Er3Co2Si2 (Pbcm)

The starting structure is that of Ca3Pt2Ga2 (Pbcm), with Ca replaced by Er, Pt replaced by Co, and Ga replaced by Si.

VASP relaxed the atoms and the lattice in PBE, with PBE PAW potentials (Si, Co, Er_3), a 520 eV cutoff, Gaussian smearing of 0.1 eV and 5×4×2 k-points along the computed cell's own vectors. The spins are collinear and spin–orbit coupling is left out, so no moment has an orbital part. An atom's moment is the part within a sphere round it, so the atoms' moments needn't add up to the cell's.

Computing times, on virtual CPUs of a shared server
Method | k-points | Work | Runs | Total CPU time
PBE (VASP) | 5×4×2 | 1 cell of 28 atoms, relaxed | 4 | 11 h
A total includes any relaxation, mostly from another method's geometry, and further runs for band edges, spin states, other properties or references, whose cells and meshes can differ.

The 4f electrons of Er are frozen in the core, as in Er³⁺, so no computed moment includes theirs. By Hund's rules the free ion has 9 μB, from spin and orbit together, and a crystal's field can lower that. The PBE formation energy is against the pure elements, each relaxed by the same method, and has no fitted corrections. In a test on known compounds, such values lay typically 0.05 eV per atom from measured enthalpies, and over 0.18 in one case of ten. It doesn't show whether the crystal is stable against other compounds.

Net spin moment of the 28-atom cell, without the 4f electrons of Er: PBE gives 0.00 μB
Formation energy: PBE gives −0.665 eV/atom
Volume: PBE gives 18.43 Å³ per atom

In PBE the state given has no atom with a moment of 0.1 μB or more, and no gap or one of under 0.1 eV. Its spins started with sizes of 2.5 μB on Co. The crystal was first relaxed from a start with parallel spins, and two other patterns of signs were then tried at that geometry. Both ended with much the same moments as the first. An order that wasn't tried may lie lower. The relaxation kept the symmetry of the atoms and their starting spins. Any distortions of under 0.02 Å were then averaged out.

The crystal is orthorhombic (Pbcm). Its 28-atom cell in JSON:
{"lattice_angstrom": [[5.4852, 0.0, 0.0], [0.0, 7.5437, 0.0], [0.0, 0.0, 12.472]], "species": ["Si", "Si", "Si", "Si", "Si", "Si", "Si", "Si", "Co", "Co", "Co", "Co", "Co", "Co", "Co", "Co", "Er", "Er", "Er", "Er", "Er", "Er", "Er", "Er", "Er", "Er", "Er", "Er"], "fractional": [[0.3872, 0.25, 0.0], [0.6128, 0.75, 0.5], [0.6128, 0.75, 0.0], [0.3872, 0.25, 0.5], [0.8488, 0.4, 0.25], [0.8488, 0.1, 0.75], [0.1512, 0.9, 0.25], [0.1512, 0.6, 0.75], [0.6333, 0.4709, 0.0873], [0.6333, 0.0291, 0.9127], [0.3667, 0.9709, 0.4127], [0.3667, 0.5291, 0.5873], [0.3667, 0.5291, 0.9127], [0.3667, 0.9709, 0.0873], [0.6333, 0.0291, 0.5873], [0.6333, 0.4709, 0.4127], [0.1404, 0.6058, 0.1014], [0.1404, 0.8942, 0.8986], [0.8596, 0.1058, 0.3986], [0.8596, 0.3942, 0.6014], [0.8596, 0.3942, 0.8986], [0.8596, 0.1058, 0.1014], [0.1404, 0.8942, 0.6014], [0.1404, 0.6058, 0.3986], [0.3711, 0.2487, 0.25], [0.3711, 0.2513, 0.75], [0.6289, 0.7487, 0.25], [0.6289, 0.7513, 0.75]]}

Spin moments in μB, without the 4f electrons of Er, in the same order of atoms:
PBE: 0.00 0.00 0.00 0.00 0.00 0.00 0.00 0.00 0.00 0.00 0.00 0.00 0.00 0.00 0.00 0.00 0.00 0.00 0.00 0.00 0.00 0.00 0.00 0.00 0.00 0.00 0.00 0.00